Crystal record: LaSc2FeO6 (R3)

This crystal was built from LaBi2FeO6 (R3; itself made from BiFeO3 by substitution) by replacing Bi by Sc.

Method
PBEsol: plane-wave DFT (VASP), gave the structure
PET-OMat-S: machine-learned potential, relaxed for itself
r2SCAN: meta-GGA DFT (VASP), at the PBEsol geometry

Computing times, on virtual CPUs of a shared server
Method | k-points | One run
PBEsol (VASP) | 7×7×7 | 2.2 min on 12 CPUs
r2SCAN (VASP) | 7×7×7 | 9.7 min on 12 CPUs
PET-OMat-S | n/a | under 1 s on 1 CPU
One run is the wall time to compute the 10-atom cell from scratch, at fixed geometry with those k-points, plus any analysis of its bands, orbitals and charges, which differs between methods.

In PBEsol, the valence edge lies off the points of symmetry and was only roughly located, which at times puts the hole mass 10% or more off. The spins were started parallel, and another order may lie lower.

Structure
data_LaSc2FeO6
_symmetry_space_group_name_H-M 'R3'
_symmetry_Int_Tables_number 146
_cell_length_a 5.447
_cell_length_b 5.447
_cell_length_c 14.248
_cell_angle_alpha 90
_cell_angle_beta 90
_cell_angle_gamma 120
loop_
_atom_site_label
_atom_site_fract_x
_atom_site_fract_y
_atom_site_fract_z
O1 0.5999 0.0258 0.2207
O2 0.0134 0.3436 0.0604
Fe1 0 0 0.781
La1 0 0 0.2487
Sc1 0 0 0.4811
Sc2 0 0 0.9919

La has 6 O at 2.29 to 2.71 Å; Sc has 6 O at 2.04 to 2.15 Å; Fe has 6 O at 2.01 to 2.15 Å.

Properties
Property | Method and value
Band gap (eV) | PBEsol gives 1.05, r2SCAN gives 2.04
Formation energy (eV/atom) | PBEsol gives −2.938
Spin moment per atom (μB) | PBEsol gives 0.50, r2SCAN gives 0.50
Volume per atom (Å³) | PBEsol gives 12.20, PET-OMat-S gives 12.70
Bulk modulus (GPa) | PET-OMat-S gives 145
Harmonic-mean hole mass (m_e) | PBEsol gives 3.46

In PBEsol the valence edge is mainly O p and Fe d; the conduction edge is mainly Fe d. In Quantum ESPRESSO, PBEsol gives a band gap of 1.23 eV.

Stability
At 0 K, PET-OMat-S finds no imaginary vibration in a supercell of 80 atoms.